Crystal record: KBeSb (P63/mmc)

KBeSb was derived from LiBeSb (P63mc) by replacing Li by K.

The geometry is from PBEsol (VASP, 520 eV cutoff) under symmetry constraints. Single-point runs followed with G0W0@PBE (VASP). Values from the machine-learned potential PET-MAD-S 1.6 and LAK (VASP) follow a separate relaxation.

Computing times, on virtual CPUs of a shared server
Method | k-points | One run
PBEsol (VASP) | 9×9×5 | 71 s on 1 CPU
LAK (VASP) | 9×9×5 | 4.1 min on 1 CPU
HSE03 (VASP) | 5×5×3 | 4.8 min on 2 CPUs
G0W0@PBE (VASP) | 4×4×2 | 10 min on 16 CPUs
PET-MAD-S 1.6 | n/a | under 1 s on 1 CPU
One run is the wall time to compute the 6-atom cell from scratch, at fixed geometry with those k-points, plus any analysis of its bands, orbitals and charges, which differs between methods.

The cell's proportions changed by 57% as it relaxed. The G0W0@PBE gap is rough, as its k-mesh is coarse.

The crystal is hexagonal, P63/mmc (No. 194), with a = 4.193 Å, c = 10.675 Å. Its sites are K 2a (0, 0, 0); Be 2d (2/3, 1/3, 1/4); Sb 2c (1/3, 2/3, 1/4).

Property | PBEsol | G0W0@PBE | PET-MAD-S 1.6 | LAK
Band gap (eV) | 0.72 | 1.57 | n/a | 1.23
Formation energy (eV/atom) | −0.217 | n/a | −0.371 | −0.296
Volume per atom (Å³) | 27.09 | n/a | 27.78 | 28.43
Bulk modulus (GPa) | 33 | n/a | 33 | n/a
Harmonic-mean electron mass (m_e) | 0.465 | n/a | n/a | 0.491
Harmonic-mean hole mass (m_e) | 0.28 | n/a | n/a | 0.29
Shear modulus (GPa) | 25 | n/a | 25 | n/a
Debye temperature from elasticity (K) | 292 | n/a | 295 | n/a

In PBEsol the gap is indirect; the valence edge is mainly Sb p.

At 0 K, PET-MAD-S 1.6 finds no imaginary vibration in a supercell of 24 atoms.